Relaxed structures: MnSn2

In MnSn2, one Mn atom in 8 was replaced by Nb or Ta. All runs used one cell of 24 atoms, in which the atoms and the lattice relaxed.

MnSn2 (I4/mcm), spin-polarized, relaxed in r2SCAN+rVV10:
{"group": "I4/mcm", "cell": {"a": 6.7, "c": 5.607}, "sites": [["Mn", "4a", 0, 0, 0.25], ["Sn", "8h", 0.1641, 0.3359, 0.5]]}

Nb substituting for Mn in MnSn2 (I4/mcm), 1 in 8, spin-polarized, relaxed in r2SCAN:
{"group": "I422", "cell": {"a": 9.602, "c": 11.138}, "sites": [["Mn", "2b", 0, 0, 0.5], ["Mn", "4c", 0, 0.5, 0], ["Mn", "4d", 0, 0.5, 0.25], ["Mn", "4e", 0, 0, 0.2519], ["Nb", "2a", 0, 0, 0], ["Sn", "16k", 0.0854, 0.2497, 0.3753], ["Sn", "16k", 0.0883, 0.2517, 0.8756]]}

Nb substituting for Mn in MnSn2 (I4/mcm), 1 in 8, spin-polarized, relaxed in PBEsol:
{"group": "I422", "cell": {"a": 9.296, "c": 10.668}, "sites": [["Mn", "2b", 0, 0, 0.5], ["Mn", "4c", 0, 0.5, 0], ["Mn", "4d", 0, 0.5, 0.25], ["Mn", "4e", 0, 0, 0.2497], ["Nb", "2a", 0, 0, 0], ["Sn", "16k", 0.086, 0.2509, 0.3737], ["Sn", "16k", 0.0882, 0.257, 0.8721]]}

Nb substituting for Mn in MnSn2 (I4/mcm), 1 in 8, spin-polarized, relaxed in r2SCAN+rVV10:
{"group": "I422", "cell": {"a": 9.553, "c": 10.88}, "sites": [["Mn", "2b", 0, 0, 0.5], ["Mn", "4c", 0, 0.5, 0], ["Mn", "4d", 0, 0.5, 0.25], ["Mn", "4e", 0, 0, 0.2517], ["Nb", "2a", 0, 0, 0], ["Sn", "16k", 0.0856, 0.2516, 0.375], ["Sn", "16k", 0.0885, 0.2541, 0.8761]]}

Ta substituting for Mn in MnSn2 (I4/mcm), 1 in 8, spin-polarized, relaxed in r2SCAN:
{"group": "I422", "cell": {"a": 9.609, "c": 11.032}, "sites": [["Mn", "2b", 0, 0, 0.5], ["Mn", "4c", 0, 0.5, 0], ["Mn", "4d", 0, 0.5, 0.25], ["Mn", "4e", 0, 0, 0.2494], ["Sn", "16k", 0.0851, 0.2501, 0.3749], ["Sn", "16k", 0.0887, 0.2531, 0.8768], ["Ta", "2a", 0, 0, 0]]}

Ta substituting for Mn in MnSn2 (I4/mcm), 1 in 8, spin-polarized, relaxed in PBEsol:
{"group": "I422", "cell": {"a": 9.297, "c": 10.654}, "sites": [["Mn", "2b", 0, 0, 0.5], ["Mn", "4c", 0, 0.5, 0], ["Mn", "4d", 0, 0.5, 0.25], ["Mn", "4e", 0, 0, 0.2483], ["Sn", "16k", 0.086, 0.2501, 0.3733], ["Sn", "16k", 0.0886, 0.2571, 0.8723], ["Ta", "2a", 0, 0, 0]]}

Ta substituting for Mn in MnSn2 (I4/mcm), 1 in 8, spin-polarized, relaxed in r2SCAN+rVV10:
{"group": "I422", "cell": {"a": 9.543, "c": 10.835}, "sites": [["Mn", "2b", 0, 0, 0.5], ["Mn", "4c", 0, 0.5, 0], ["Mn", "4d", 0, 0.5, 0.25], ["Mn", "4e", 0, 0, 0.2515], ["Sn", "16k", 0.0854, 0.2505, 0.3747], ["Sn", "16k", 0.0889, 0.2538, 0.8759], ["Ta", "2a", 0, 0, 0]]}
